Relaxed structures from a DFT study of Zr on Hf's site in HfO2 (Pca21)

They can include metastable forms and reference structures, such as a clean host or a free molecule. Learned potentials proposed many of the starting structures, and made any amorphous part.

A periodic cell (Hf31O64Zr), relaxed in HSE06:
96
Lattice="10.4923 0 0 5.2462 -10.0601 0 5.2462 0 -10.1175" pbc="T T T"
Zr 10.657 -8.881 -10.107
Hf 15.907 -8.889 -10.109
Hf 13.286 -6.205 -10.108
Hf 18.534 -6.205 -10.111
Hf 10.662 -3.859 -10.109
Hf 15.907 -3.857 -10.107
Hf 8.038 -1.174 -10.109
Hf 13.285 -1.178 -10.107
O 14.527 -9.875 -8.847
O 19.772 -9.878 -8.846
O 11.902 -5.221 -8.848
O 17.151 -5.222 -8.848
O 9.278 -4.844 -8.849
O 14.526 -4.847 -8.848
O 6.658 -0.189 -8.846
O 11.903 -0.19 -8.847
O 11.201 -7.892 -8.295
O 16.447 -7.891 -8.304
O 8.58 -7.208 -8.309
O 13.824 -7.205 -8.305
O 5.952 -2.862 -8.303
O 11.198 -2.861 -8.305
O 8.576 -2.173 -8.304
O 13.823 -2.176 -8.305
Hf 12.944 -8.887 -7.578
Hf 18.191 -8.889 -7.579
Hf 10.322 -6.204 -7.581
Hf 15.568 -6.206 -7.579
Hf 7.699 -3.857 -7.58
Hf 12.945 -3.858 -7.58
Hf 5.077 -1.176 -7.579
Hf 10.322 -1.177 -7.579
O 9.082 -9.874 -6.317
O 14.328 -9.874 -6.318
O 6.459 -5.22 -6.319
O 11.705 -5.221 -6.317
O 9.082 -4.845 -6.318
O 14.327 -4.844 -6.319
O 6.458 -0.19 -6.316
O 11.705 -0.19 -6.319
O 7.163 -7.892 -5.774
O 12.412 -7.895 -5.767
O 9.786 -7.201 -5.777
O 15.034 -7.202 -5.774
O 7.163 -2.861 -5.774
O 12.409 -2.861 -5.774
O 4.54 -2.172 -5.775
O 9.786 -2.172 -5.773
Hf 5.417 -3.858 -5.051
Hf 8.04 -1.176 -5.05
Hf 10.662 -8.887 -5.05
Hf 15.909 -8.889 -5.049
Hf 8.04 -6.207 -5.048
Hf 13.287 -6.207 -5.048
Hf 10.662 -3.857 -5.05
Hf 13.285 -1.176 -5.049
O 9.279 -9.873 -3.787
O 14.524 -9.873 -3.788
O 6.656 -5.22 -3.789
O 11.904 -5.218 -3.788
O 9.28 -4.844 -3.789
O 14.527 -4.844 -3.79
O 6.656 -0.191 -3.788
O 11.902 -0.189 -3.789
O 5.951 -7.892 -3.242
O 11.198 -7.89 -3.244
O 8.577 -7.203 -3.246
O 13.822 -7.202 -3.243
O 5.951 -2.861 -3.245
O 11.197 -2.86 -3.244
O 3.328 -2.171 -3.244
O 8.575 -2.174 -3.246
Hf 7.7 -8.887 -2.521
Hf 12.942 -8.887 -2.521
Hf 5.077 -6.203 -2.522
Hf 10.322 -6.204 -2.521
Hf 7.696 -3.858 -2.52
Hf 12.945 -3.854 -2.521
Hf 5.076 -1.173 -2.519
Hf 10.32 -1.174 -2.52
O 9.08 -9.871 -1.258
O 14.325 -9.876 -1.259
O 6.458 -5.219 -1.259
O 11.706 -5.22 -1.258
O 3.835 -4.84 -1.261
O 9.081 -4.843 -1.26
O 1.212 -0.188 -1.256
O 6.457 -0.189 -1.257
O 7.163 -7.891 -0.716
O 12.411 -7.892 -0.714
O 4.548 -7.2 -0.715
O 9.79 -7.2 -0.716
O 1.916 -2.863 -0.713
O 7.162 -2.861 -0.716
O 4.539 -2.171 -0.715
O 9.787 -2.171 -0.716

A periodic cell (Hf31O64Zr, charge -1, net moment 1 μB), relaxed in HSE06:
96
Lattice="10.4923 0 0 5.2462 -10.0601 0 5.2462 0 -10.1175" pbc="T T T"
Hf 13.29 -6.199 -10.108
Hf 10.659 -3.862 -10.11
Hf 15.918 -3.863 -10.106
Hf 8.05 -1.178 -10.105
Hf 13.282 -1.184 -10.105
O 19.728 -9.895 -8.853
O 11.877 -0.205 -8.856
O 14.516 -9.872 -8.849
O 11.902 -5.217 -8.848
O 17.146 -5.23 -8.84
O 9.275 -4.842 -8.845
O 14.524 -4.842 -8.846
O 6.656 -0.207 -8.824
O 11.227 -7.863 -8.276
O 16.442 -7.899 -8.307
O 8.581 -7.207 -8.312
O 13.831 -7.202 -8.309
O 5.942 -2.867 -8.288
O 11.194 -2.864 -8.297
O 8.578 -2.182 -8.281
O 13.819 -2.186 -8.295
Hf 12.926 -8.878 -7.582
Hf 18.194 -8.899 -7.607
Hf 10.319 -6.213 -7.579
Hf 15.57 -6.206 -7.587
Hf 7.693 -3.865 -7.576
Hf 12.94 -3.86 -7.574
Hf 5.071 -1.162 -7.588
Hf 10.313 -1.175 -7.583
O 9.081 -9.867 -6.321
O 14.327 -9.874 -6.326
O 6.451 -5.22 -6.31
O 11.702 -5.221 -6.312
O 9.072 -4.843 -6.306
O 14.328 -4.837 -6.318
O 6.451 -0.188 -6.306
O 11.713 -0.197 -6.327
O 7.171 -7.889 -5.813
O 12.414 -7.896 -5.752
O 9.79 -7.197 -5.766
O 15.021 -7.2 -5.795
O 7.164 -2.856 -5.77
O 12.411 -2.862 -5.761
O 4.537 -2.163 -5.767
O 9.792 -2.166 -5.765
Hf 15.917 -8.876 -5.075
Hf 8.042 -1.167 -5.052
Hf 10.653 -8.887 -5.042
Hf 8.03 -6.219 -5.036
Hf 13.286 -6.201 -5.049
Hf 10.66 -3.855 -5.041
Hf 5.418 -3.848 -5.046
Hf 13.285 -1.165 -5.044
O 9.27 -9.879 -3.793
O 14.522 -9.849 -3.801
O 6.669 -5.187 -3.789
O 11.901 -5.219 -3.786
O 9.282 -4.844 -3.784
O 14.526 -4.841 -3.79
O 6.657 -0.188 -3.785
O 11.874 -0.175 -3.794
O 5.979 -7.809 -3.357
O 8.58 -2.167 -3.253
O 11.196 -7.896 -3.235
O 8.581 -7.215 -3.246
O 13.816 -7.197 -3.246
O 11.193 -2.857 -3.23
O 5.948 -2.847 -3.24
O 3.319 -2.168 -3.236
Hf 7.635 -8.879 -2.483
Hf 12.95 -8.889 -2.521
Hf 5.072 -6.204 -2.516
Hf 10.316 -6.211 -2.519
Hf 12.938 -3.852 -2.511
Hf 7.701 -3.847 -2.521
Hf 5.067 -1.159 -2.52
Hf 10.324 -1.143 -2.514
O 9.103 -9.854 -1.26
O 14.297 -9.926 -1.281
O 6.463 -5.219 -1.261
O 11.711 -5.237 -1.263
O 3.844 -4.815 -1.262
O 9.085 -4.84 -1.262
O 6.457 -0.194 -1.261
O 1.307 -0.341 -1.237
O 7.203 -7.88 -0.725
O 12.419 -7.906 -0.707
O 4.523 -7.16 -0.73
O 9.804 -7.186 -0.706
O 1.945 -2.913 -0.672
O 7.161 -2.87 -0.712
O 4.55 -2.165 -0.711
O 9.789 -2.187 -0.709
Zr 5.434 -8.913 -0.04
Hf 10.656 -8.891 -0.002
Hf 13.299 -6.206 0.001

A periodic cell (Hf31O64Zr, charge -2), relaxed in HSE06:
96
Lattice="10.4923 0 0 5.2462 -10.0601 0 5.2462 0 -10.1175" pbc="T T T"
Hf 15.887 -8.878 -10.088
Hf 15.932 -3.889 -10.115
Hf 13.257 -1.198 -10.098
Hf 8.002 -1.145 -10.101
Zr 10.59 -8.627 -9.964
Hf 18.733 -6.263 -10.032
O 11.929 -5.153 -8.856
O 17.146 -5.246 -8.872
O 14.52 -4.833 -8.867
O 14.499 -9.862 -8.83
O 19.723 -9.842 -8.828
O 9.19 -4.687 -8.81
O 6.63 -0.176 -8.824
O 11.867 -0.212 -8.828
O 16.395 -7.932 -8.254
O 13.784 -7.186 -8.304
O 5.937 -2.858 -8.292
O 11.192 -2.844 -8.302
O 8.53 -2.116 -8.261
O 13.826 -2.147 -8.281
O 8.497 -7.202 -8.183
O 11.192 -7.969 -8.089
Hf 10.3 -6.194 -7.688
Hf 18.158 -8.926 -7.55
Hf 15.581 -6.196 -7.614
Hf 7.678 -3.85 -7.579
Hf 12.947 -3.825 -7.579
Hf 10.296 -1.187 -7.574
Hf 5.084 -1.131 -7.589
Hf 12.956 -8.905 -7.546
O 11.714 -5.204 -6.363
O 14.359 -4.809 -6.355
O 9.089 -9.869 -6.294
O 14.335 -9.871 -6.277
O 6.464 -5.215 -6.337
O 9.084 -4.846 -6.317
O 6.471 -0.208 -6.272
O 11.7 -0.205 -6.3
O 7.169 -7.907 -5.755
O 15.05 -7.184 -5.819
O 12.422 -2.856 -5.759
O 4.551 -2.157 -5.772
O 9.793 -2.174 -5.764
O 12.438 -7.904 -5.743
O 9.809 -7.198 -5.725
O 7.177 -2.85 -5.74
Hf 8.072 -6.228 -5.062
Hf 13.276 -6.175 -5.136
Hf 10.661 -3.868 -5.066
Hf 5.435 -3.839 -5.071
Hf 10.705 -8.866 -5.006
Hf 15.905 -8.877 -5.048
Hf 8.048 -1.157 -4.989
Hf 13.304 -1.171 -5.024
O 9.307 -9.869 -3.761
O 6.661 -5.201 -3.826
O 11.905 -5.211 -3.828
O 9.285 -4.843 -3.792
O 14.514 -4.806 -3.822
O 11.928 -0.173 -3.784
O 14.585 -9.869 -3.746
O 6.716 -0.149 -3.727
O 13.807 -7.18 -3.437
O 5.986 -7.853 -3.304
O 11.222 -7.878 -3.18
O 8.573 -7.199 -3.223
O 11.207 -2.854 -3.243
O 5.951 -2.842 -3.247
O 3.334 -2.161 -3.224
O 8.59 -2.192 -3.235
Hf 5.04 -6.202 -2.616
Hf 7.669 -8.89 -2.499
Hf 10.326 -6.197 -2.516
Hf 7.694 -3.863 -2.539
Hf 12.93 -3.858 -2.523
Hf 5.099 -1.155 -2.486
Hf 10.333 -1.163 -2.453
Hf 13.051 -8.76 -2.394
O 6.449 -5.255 -1.305
O 11.7 -5.189 -1.308
O 3.884 -4.875 -1.27
O 9.069 -4.838 -1.269
O 1.223 -0.172 -1.253
O 14.253 -10.009 -1.248
O 9.066 -9.851 -1.237
O 14.711 -7.527 -1.213
O 6.427 -0.169 -1.216
O 7.101 -7.851 -0.696
O 9.758 -7.187 -0.701
O 1.926 -2.857 -0.712
O 7.139 -2.88 -0.732
O 4.528 -2.173 -0.695
O 9.783 -2.216 -0.683
O 12.358 -7.873 -0.609
Hf 8.02 -6.177 0
Hf 5.398 -3.909 -0.005

A periodic cell (Hf31O64Zr, charge -3, net moment 1 μB), relaxed in HSE06:
96
Lattice="10.4923 0 0 5.2462 -10.0601 0 5.2462 0 -10.1175" pbc="T T T"
Hf 15.889 -8.883 -10.105
Hf 13.256 -1.198 -10.093
Hf 7.989 -1.138 -10.108
Zr 10.5 -8.597 -9.928
Hf 18.838 -6.413 -9.95
O 17.14 -5.25 -8.898
O 11.921 -5.161 -8.875
O 14.513 -4.842 -8.876
O 14.494 -9.864 -8.836
O 19.703 -9.882 -8.773
O 9.222 -4.714 -8.814
O 6.626 -0.199 -8.812
O 11.859 -0.211 -8.842
O 16.406 -7.933 -8.272
O 13.778 -7.192 -8.309
O 5.94 -2.871 -8.283
O 11.196 -2.843 -8.311
O 13.835 -2.17 -8.288
O 8.543 -2.134 -8.265
O 11.169 -7.983 -8.037
O 8.409 -7.041 -7.889
Hf 12.947 -8.911 -7.554
Hf 18.176 -8.909 -7.55
Hf 10.302 -6.202 -7.634
Hf 15.594 -6.193 -7.641
Hf 7.688 -3.879 -7.611
Hf 12.947 -3.837 -7.598
Hf 10.3 -1.183 -7.583
Hf 5.093 -1.145 -7.579
O 6.475 -5.218 -6.353
O 11.737 -5.195 -6.369
O 14.376 -4.8 -6.37
O 9.103 -9.854 -6.273
O 14.337 -9.869 -6.286
O 9.112 -4.797 -6.303
O 6.481 -0.215 -6.268
O 11.712 -0.193 -6.322
O 15.068 -7.175 -5.837
O 7.184 -2.852 -5.753
O 12.43 -2.846 -5.776
O 4.555 -2.151 -5.759
O 9.811 -2.151 -5.755
O 7.179 -7.938 -5.709
O 12.455 -7.909 -5.742
O 9.86 -7.158 -5.638
Hf 13.287 -6.171 -5.152
Hf 15.908 -8.872 -5.051
Hf 8.08 -6.23 -5.096
Hf 10.674 -3.859 -5.063
Hf 5.446 -3.839 -5.086
Hf 10.718 -8.871 -4.998
Hf 8.053 -1.162 -4.998
Hf 13.304 -1.167 -5.018
O 9.312 -9.871 -3.756
O 6.672 -5.198 -3.848
O 11.915 -5.208 -3.847
O 9.284 -4.83 -3.791
O 14.513 -4.793 -3.832
O 11.924 -0.164 -3.799
O 14.585 -9.869 -3.743
O 6.721 -0.148 -3.734
O 13.805 -7.181 -3.47
O 5.977 -7.851 -3.313
O 5.948 -2.842 -3.257
O 11.213 -2.839 -3.254
O 11.225 -7.886 -3.172
O 8.552 -7.191 -3.225
O 3.323 -2.161 -3.217
O 8.585 -2.192 -3.238
Hf 5.034 -6.188 -2.63
Hf 7.651 -8.878 -2.491
Hf 10.307 -6.202 -2.533
Hf 7.692 -3.867 -2.546
Hf 12.925 -3.877 -2.498
Hf 5.094 -1.157 -2.492
Hf 10.336 -1.163 -2.452
Hf 13.06 -8.745 -2.404
O 11.605 -5.123 -1.371
O 14.739 -7.507 -1.282
O 6.424 -5.239 -1.318
O 3.863 -4.911 -1.255
O 9.023 -4.853 -1.271
O 1.255 -0.224 -1.278
O 14.253 -9.996 -1.232
O 9.073 -9.846 -1.238
O 6.428 -0.181 -1.225
O 7.084 -7.844 -0.721
O 9.752 -7.189 -0.706
O 1.933 -2.867 -0.69
O 7.135 -2.873 -0.735
O 4.524 -2.174 -0.705
O 9.778 -2.218 -0.694
O 12.344 -7.876 -0.642
Hf 7.998 -6.197 -0.014
Hf 5.386 -3.901 -0.016
Hf 10.679 -3.899 -0.002

A periodic cell (Hf31O64Zr, charge -4), relaxed in HSE06:
96
Lattice="10.4923 0 0 5.2462 -10.0601 0 5.2462 0 -10.1175" pbc="T T T"
Hf 13.258 -1.209 -10.089
Hf 7.997 -1.133 -10.11
Zr 10.386 -8.605 -9.855
Hf 18.756 -6.505 -9.823
O 11.897 -5.178 -8.878
O 17.116 -5.238 -8.905
O 14.5 -4.859 -8.877
O 11.871 -0.205 -8.863
O 19.764 -10.009 -8.758
O 14.516 -9.855 -8.845
O 9.224 -4.718 -8.822
O 6.652 -0.206 -8.806
O 16.46 -7.886 -8.332
O 13.775 -7.198 -8.304
O 5.956 -2.886 -8.282
O 11.199 -2.844 -8.321
O 13.848 -2.219 -8.296
O 8.558 -2.133 -8.256
O 11.138 -8.006 -7.979
O 8.334 -6.836 -7.653
Hf 12.954 -8.919 -7.562
Hf 18.284 -8.832 -7.637
Hf 10.294 -6.196 -7.602
Hf 15.595 -6.186 -7.643
Hf 7.709 -3.887 -7.615
Hf 12.937 -3.852 -7.602
Hf 5.13 -1.188 -7.555
Hf 10.331 -1.167 -7.589
O 6.47 -5.199 -6.356
O 11.753 -5.198 -6.356
O 14.379 -4.8 -6.368
O 14.361 -9.86 -6.304
O 9.142 -9.834 -6.288
O 9.148 -4.732 -6.281
O 6.517 -0.231 -6.271
O 11.745 -0.195 -6.346
O 15.083 -7.178 -5.849
O 7.187 -2.847 -5.756
O 12.439 -2.841 -5.784
O 7.188 -7.951 -5.69
O 12.48 -7.919 -5.745
O 4.56 -2.152 -5.744
O 9.837 -2.13 -5.746
O 9.895 -7.133 -5.609
Hf 15.938 -8.88 -5.071
Hf 8.089 -6.235 -5.144
Hf 13.296 -6.174 -5.15
Hf 5.451 -3.847 -5.074
Hf 10.724 -8.879 -5.028
Hf 10.69 -3.849 -5.042
Hf 8.076 -1.163 -5.008
Hf 13.305 -1.14 -5.043
O 6.686 -5.207 -3.856
O 9.318 -9.879 -3.773
O 14.594 -9.882 -3.762
O 11.942 -5.203 -3.84
O 9.304 -4.845 -3.776
O 14.528 -4.809 -3.829
O 11.934 -0.155 -3.806
O 6.724 -0.156 -3.745
O 13.811 -7.194 -3.471
O 5.951 -7.868 -3.291
O 5.947 -2.85 -3.252
O 11.219 -2.822 -3.252
O 11.207 -7.894 -3.241
O 8.535 -7.198 -3.228
O 3.322 -2.163 -3.223
O 8.585 -2.206 -3.247
Hf 5.009 -6.207 -2.597
Hf 7.696 -3.882 -2.551
Hf 7.632 -8.867 -2.473
Hf 10.303 -6.236 -2.523
Hf 12.933 -3.877 -2.474
Hf 5.086 -1.158 -2.508
Hf 10.337 -1.157 -2.46
Hf 13.033 -8.744 -2.427
O 11.538 -5.064 -1.395
O 6.401 -5.248 -1.314
O 3.843 -4.915 -1.253
O 8.985 -4.87 -1.261
O 1.277 -0.27 -1.293
O 14.239 -9.987 -1.236
O 9.082 -9.841 -1.246
O 14.705 -7.485 -1.219
O 6.436 -0.174 -1.24
O 12.214 -7.742 -0.842
O 7.023 -7.86 -0.697
O 9.693 -7.214 -0.717
O 1.939 -2.871 -0.663
O 7.13 -2.878 -0.738
O 4.525 -2.173 -0.716
O 9.772 -2.221 -0.715
Hf 10.677 -8.879 -0.006
Hf 7.971 -6.22 -0.016
Hf 5.362 -3.907 -0.027
Hf 10.657 -3.891 -0.001

A periodic cell (Hf31O64Zr, charge +1, net moment 1 μB), relaxed in HSE06:
96
Lattice="10.4923 0 0 5.2462 -10.0601 0 5.2462 0 -10.1175" pbc="T T T"
Zr 10.583 -8.953 -10.071
Hf 15.908 -8.882 -10.101
Hf 18.539 -6.196 -10.103
Hf 13.347 -6.068 -10.075
Hf 10.66 -3.856 -10.108
Hf 15.941 -3.835 -10.115
Hf 8.039 -1.167 -10.108
Hf 13.26 -1.196 -10.099
O 17.166 -5.218 -8.852
O 6.655 -0.183 -8.854
O 14.523 -9.867 -8.849
O 19.753 -9.901 -8.829
O 11.909 -5.198 -8.836
O 9.289 -4.851 -8.848
O 14.543 -4.822 -8.844
O 11.896 -0.18 -8.85
O 11.201 -7.9 -8.304
O 16.446 -7.884 -8.302
O 8.591 -7.226 -8.328
O 13.819 -7.192 -8.324
O 5.962 -2.862 -8.301
O 11.196 -2.85 -8.314
O 8.573 -2.17 -8.311
O 13.814 -2.176 -8.292
Hf 12.944 -8.877 -7.577
Hf 18.181 -8.888 -7.568
Hf 10.327 -6.212 -7.577
Hf 15.574 -6.208 -7.568
Hf 7.709 -3.856 -7.573
Hf 12.933 -3.843 -7.552
Hf 5.079 -1.195 -7.563
Hf 10.314 -1.172 -7.581
O 9.082 -9.878 -6.316
O 14.326 -9.87 -6.314
O 6.461 -5.224 -6.321
O 11.698 -5.223 -6.31
O 9.081 -4.851 -6.318
O 14.325 -4.848 -6.32
O 6.461 -0.193 -6.322
O 11.699 -0.192 -6.322
O 7.156 -7.901 -5.764
O 12.407 -7.893 -5.772
O 9.778 -7.21 -5.786
O 15.029 -7.203 -5.775
O 7.159 -2.865 -5.768
O 12.396 -2.867 -5.766
O 4.535 -2.182 -5.775
O 9.779 -2.176 -5.779
Hf 10.666 -8.89 -5.059
Hf 15.891 -8.897 -5.056
Hf 8.04 -6.212 -5.053
Hf 5.415 -3.868 -5.056
Hf 8.037 -1.175 -5.051
Hf 13.284 -1.19 -5.066
Hf 13.279 -6.204 -5.048
Hf 10.648 -3.861 -5.044
O 9.269 -9.878 -3.797
O 14.521 -9.873 -3.779
O 6.646 -5.225 -3.794
O 11.893 -5.225 -3.785
O 9.269 -4.853 -3.787
O 14.516 -4.839 -3.794
O 6.646 -0.197 -3.789
O 11.892 -0.21 -3.811
O 8.583 -7.213 -3.256
O 5.972 -7.899 -3.232
O 11.196 -7.892 -3.247
O 13.832 -7.203 -3.239
O 5.947 -2.868 -3.239
O 11.19 -2.866 -3.234
O 3.323 -2.167 -3.245
O 8.575 -2.173 -3.242
Hf 7.716 -8.933 -2.614
Hf 12.934 -8.89 -2.526
Hf 5.084 -6.201 -2.545
Hf 10.325 -6.206 -2.526
Hf 7.698 -3.859 -2.539
Hf 12.945 -3.861 -2.529
Hf 5.075 -1.185 -2.524
Hf 10.315 -1.178 -2.511
O 9.044 -9.834 -1.255
O 6.498 -5.253 -1.252
O 11.718 -5.225 -1.257
O 3.857 -4.854 -1.263
O 9.121 -4.793 -1.262
O 6.434 -0.183 -1.257
O 1.207 -0.142 -1.268
O 14.291 -9.888 -1.247
O 12.414 -7.878 -0.718
O 7.163 -7.82 -0.746
O 4.626 -7.222 -0.725
O 9.739 -7.2 -0.712
O 1.926 -2.851 -0.727
O 7.163 -2.879 -0.723
O 4.542 -2.159 -0.715
O 9.797 -2.147 -0.692

A periodic cell (Hf31O64Zr, charge +2), relaxed in DD-RSH-CAM:
96
Lattice="10.4923 0 0 5.2462 -10.0601 0 5.2462 0 -10.1175" pbc="T T T"
Hf 15.901 -8.874 -10.101
Hf 13.336 -6.069 -10.069
Hf 10.652 -3.868 -10.095
Hf 15.888 -3.795 -10.091
Hf 8.071 -1.196 -10.106
Hf 13.243 -1.192 -10.08
Hf 18.363 -6.126 -10.022
Zr 10.625 -9.129 -9.94
O 19.747 -9.984 -8.762
O 14.548 -9.879 -8.847
O 11.875 -5.222 -8.842
O 17.11 -5.172 -8.806
O 9.247 -4.858 -8.842
O 14.512 -4.839 -8.838
O 6.686 -0.228 -8.824
O 11.902 -0.155 -8.839
O 8.676 -7.307 -8.502
O 16.489 -7.818 -8.373
O 11.22 -7.933 -8.279
O 13.824 -7.214 -8.348
O 5.949 -2.857 -8.283
O 11.192 -2.853 -8.33
O 8.589 -2.177 -8.316
O 13.808 -2.218 -8.294
Hf 18.187 -8.887 -7.566
Hf 10.317 -6.226 -7.581
Hf 10.316 -1.184 -7.561
Hf 12.955 -8.873 -7.545
Hf 15.544 -6.208 -7.544
Hf 12.908 -3.855 -7.54
Hf 7.705 -3.824 -7.539
Hf 5.059 -1.238 -7.487
O 9.051 -9.894 -6.287
O 14.318 -9.89 -6.306
O 6.438 -5.203 -6.311
O 11.673 -5.227 -6.299
O 9.061 -4.876 -6.317
O 14.298 -4.861 -6.307
O 6.444 -0.178 -6.304
O 11.688 -0.18 -6.317
O 17.621 -7.855 -5.86
O 12.399 -7.881 -5.766
O 9.74 -7.243 -5.84
O 14.996 -7.218 -5.796
O 12.371 -2.857 -5.778
O 7.138 -2.829 -5.779
O 4.498 -2.193 -5.751
O 9.757 -2.198 -5.782
Hf 15.895 -8.885 -5.063
Hf 8.034 -6.223 -5.057
Hf 5.412 -3.849 -5.053
Hf 10.654 -8.884 -5.049
Hf 13.267 -6.208 -5.019
Hf 10.646 -3.861 -5.027
Hf 8.034 -1.163 -5.03
Hf 13.258 -1.195 -5.039
O 9.262 -9.877 -3.782
O 14.531 -9.865 -3.77
O 6.662 -5.19 -3.81
O 11.911 -5.208 -3.758
O 9.272 -4.857 -3.781
O 14.526 -4.814 -3.789
O 6.643 -0.178 -3.784
O 11.893 -0.189 -3.793
O 6.043 -7.846 -3.37
O 11.219 -7.855 -3.27
O 8.596 -7.23 -3.283
O 5.964 -2.838 -3.264
O 13.907 -7.215 -3.218
O 11.212 -2.855 -3.226
O 3.319 -2.179 -3.235
O 8.594 -2.152 -3.236
Hf 7.717 -8.933 -2.606
Hf 5.174 -6.148 -2.65
Hf 12.937 -8.874 -2.53
Hf 10.305 -6.204 -2.521
Hf 12.945 -3.866 -2.492
Hf 7.699 -3.82 -2.522
Hf 5.074 -1.178 -2.521
Hf 10.319 -1.169 -2.513
O 6.483 -5.137 -1.293
O 1.239 -0.166 -1.253
O 9.047 -9.857 -1.249
O 14.307 -9.837 -1.209
O 11.644 -5.195 -1.227
O 3.841 -5.089 -1.241
O 9.093 -4.788 -1.248
O 6.433 -0.159 -1.25
O 5.474 -7.358 -0.859
O 12.442 -7.828 -0.76
O 6.871 -7.686 -0.794
O 9.657 -7.24 -0.757
O 4.513 -2.226 -0.761
O 1.928 -2.884 -0.693
O 7.148 -2.837 -0.721
O 9.792 -2.113 -0.695

A periodic cell (Hf31O64Zr), relaxed in DD-RSH-CAM:
96
Lattice="10.4923 0 0 5.2462 -10.0601 0 5.2462 0 -10.1175" pbc="T T T"
Zr 10.655 -8.882 -10.104
Hf 15.907 -8.885 -10.1
Hf 13.286 -6.208 -10.101
Hf 18.527 -6.207 -10.101
Hf 10.659 -3.853 -10.102
Hf 15.907 -3.855 -10.101
Hf 8.037 -1.177 -10.1
Hf 13.284 -1.179 -10.101
O 14.535 -9.886 -8.845
O 19.779 -9.889 -8.843
O 11.91 -5.209 -8.846
O 17.157 -5.209 -8.845
O 9.287 -4.855 -8.847
O 14.534 -4.856 -8.845
O 6.667 -0.18 -8.842
O 11.911 -0.179 -8.845
O 11.21 -7.883 -8.307
O 16.455 -7.882 -8.312
O 8.589 -7.215 -8.317
O 13.832 -7.213 -8.313
O 5.961 -2.853 -8.312
O 11.208 -2.853 -8.313
O 8.585 -2.183 -8.312
O 13.832 -2.185 -8.314
Hf 12.947 -8.886 -7.572
Hf 18.192 -8.885 -7.572
Hf 10.323 -6.207 -7.572
Hf 15.571 -6.209 -7.572
Hf 7.7 -3.855 -7.573
Hf 12.947 -3.855 -7.571
Hf 5.079 -1.179 -7.572
Hf 10.324 -1.179 -7.573
O 9.074 -9.885 -6.315
O 14.32 -9.886 -6.316
O 6.45 -5.209 -6.316
O 11.697 -5.21 -6.315
O 9.074 -4.855 -6.317
O 14.32 -4.855 -6.316
O 6.45 -0.179 -6.314
O 11.697 -0.179 -6.316
O 7.154 -7.883 -5.783
O 12.402 -7.885 -5.778
O 9.777 -7.211 -5.785
O 15.023 -7.211 -5.783
O 7.154 -2.852 -5.784
O 12.399 -2.852 -5.783
O 4.531 -2.181 -5.784
O 9.777 -2.181 -5.783
Hf 10.66 -8.885 -5.043
Hf 15.907 -8.885 -5.043
Hf 8.039 -6.209 -5.043
Hf 13.284 -6.209 -5.042
Hf 5.414 -3.854 -5.044
Hf 10.66 -3.855 -5.042
Hf 8.037 -1.179 -5.043
Hf 13.284 -1.179 -5.042
O 9.286 -9.884 -3.785
O 14.533 -9.884 -3.787
O 6.665 -5.208 -3.787
O 11.911 -5.207 -3.786
O 9.288 -4.855 -3.787
O 14.535 -4.855 -3.788
O 6.663 -0.179 -3.786
O 11.91 -0.178 -3.787
O 5.961 -7.882 -3.254
O 11.207 -7.882 -3.253
O 8.585 -7.212 -3.255
O 13.831 -7.211 -3.252
O 5.961 -2.853 -3.254
O 11.207 -2.851 -3.253
O 3.337 -2.181 -3.254
O 8.585 -2.182 -3.255
Hf 7.7 -8.884 -2.513
Hf 12.944 -8.885 -2.514
Hf 5.08 -6.206 -2.517
Hf 10.325 -6.207 -2.513
Hf 7.7 -3.853 -2.514
Hf 12.946 -3.853 -2.512
Hf 5.078 -1.179 -2.513
Hf 10.322 -1.177 -2.512
O 9.074 -9.883 -1.256
O 14.315 -9.888 -1.26
O 6.451 -5.207 -1.257
O 11.697 -5.209 -1.257
O 3.828 -4.854 -1.258
O 9.073 -4.854 -1.258
O 1.206 -0.179 -1.256
O 6.448 -0.178 -1.257
O 7.156 -7.88 -0.725
O 12.402 -7.882 -0.724
O 4.535 -7.207 -0.725
O 9.78 -7.21 -0.725
O 1.908 -2.853 -0.723
O 7.153 -2.852 -0.725
O 4.53 -2.18 -0.725
O 9.777 -2.182 -0.725
